Relaxed structures: PrNi2B2C

Films of PrNi2B2C with (100) faces were cut to different thicknesses. Each has the bulk's composition, and bare surfaces. Indices refer to the conventional cell of the ordered crystal (I4/mmm). The in-plane lattice was held at the bulk's, and all atoms relaxed.

PrNi2B2C (I4/mmm), spin-polarized, relaxed in PBEsol (VASP):
{"group": "I4/mmm", "cell": {"a": 3.591, "c": 10.067}, "sites": [["B", "4e", 0, 0, 0.3514], ["C", "2b", 0, 0, 0.5], ["Ni", "4d", 0, 0.5, 0.25], ["Pr", "2a", 0, 0, 0]]}

The (100) surface of PrNi2B2C (I4/mmm), 3.6 Å film, spin-polarized, relaxed in PBEsol (VASP):
12
Lattice="10.0668 0 0 0 3.5913 0 0 0 14.7956" pbc="T T F"
C 0 1.796 6.471
Ni 2.384 0 6.624
Ni 7.683 0 6.624
B 1.464 1.796 6.568
B 8.603 1.796 6.568
Pr 5.033 1.796 6.686
Pr 0 0 8.109
B 3.569 0 8.228
B 6.498 0 8.228
Ni 2.649 1.796 8.172
Ni 7.418 1.796 8.172
C 5.033 0 8.324

The (100) surface of PrNi2B2C (I4/mmm), 7.2 Å film, spin-polarized, relaxed in PBEsol (VASP):
24
Lattice="10.0668 0 0 0 3.5913 0 0 0 18.3869" pbc="T T F"
C 0 1.796 6.423
B 1.454 1.796 6.577
Pr 5.033 1.796 6.552
B 8.613 1.796 6.577
Ni 2.372 0 6.669
Ni 7.695 0 6.669
Pr 0 0 8.246
B 3.536 0 8.293
C 5.033 0 8.258
B 6.531 0 8.293
Ni 2.526 1.796 8.322
Ni 7.541 1.796 8.322
Ni 2.507 0 10.065
Ni 7.559 0 10.065
C 0 1.796 10.129
B 1.498 1.796 10.094
Pr 5.033 1.796 10.141
B 8.569 1.796 10.094
Ni 2.661 1.796 11.718
Ni 7.405 1.796 11.718
Pr 0 0 11.835
B 3.579 0 11.81
B 6.488 0 11.81
C 5.033 0 11.964
